Crystal record: ScB3As4 (P-4m2)

This crystal was built from AlB3N4 (P-4m2; itself made from BN by substitution) by replacing Al by In, then replacing N by As, then replacing In by Sc.

Method
PBEsol: plane-wave DFT (our DFT code), gave the structure
HSE06: hybrid DFT (our DFT code), relaxed for itself
PET-MAD-S 1.6: machine-learned potential, relaxed for itself
r2SCAN: meta-GGA DFT (VASP), relaxed for itself

Computing times, on virtual CPUs of a shared Intel Xeon server
Method | k-points | One run
PBEsol (our DFT code) | 11×11×4 | 61 s on 1 CPU
r2SCAN (VASP) | 11×11×4 | not given
HSE06 (our DFT code) | 9×9×3 | 2.2 min on 4 CPUs
PET-MAD-S 1.6 | n/a | under 1 s on 1 CPU
One run is the wall time to compute the 8-atom cell from scratch, at fixed geometry with those k-points, plus any analysis of its bands, orbitals and charges, which differs between methods.

PBEsol: This metal's shear constants change too much with the k-mesh or smearing to give. HSE06 tends to make a metal's bands too wide and its moments too large, so a GGA is often nearer to measurement. The density of states is a broadened average over interpolated bands, and can be 20% or more from the value at the Fermi level itself.

Structure
Tetragonal, P-4m2 (No. 115), with a = 3.335 Å, c = 11.508 Å
B 2e (0, 0, 0.2094), 1b (1/2, 1/2, 0)
As 2g (1/2, 0, 0.1043), 2g (0, 1/2, 0.3134)
Sc 1c (1/2, 1/2, 1/2)

Stability
At 0 K, PBEsol finds it unstable against strain.

Properties
Property | Method and value
Formation energy (eV/atom) | PBEsol gives −0.065, HSE06 gives −0.116, PET-MAD-S 1.6 gives −0.121, r2SCAN gives −0.134
Volume per atom (Å³) | PBEsol gives 16.00, HSE06 gives 16.12, PET-MAD-S 1.6 gives 16.27, r2SCAN gives 16.29
Density of states at E_F (states/eV per atom) | PBEsol gives 0.48, HSE06 gives 0.36, r2SCAN gives 0.43
Highest phonon at Γ (cm⁻¹) | PBEsol gives 707, HSE06 gives 737, PET-MAD-S 1.6 gives 703, r2SCAN gives 713

It has no band gap in PBEsol. It has none in HSE06 either. The tight-binding model GFN1-xTB disagrees on the volume per atom, giving 13.68 Å³.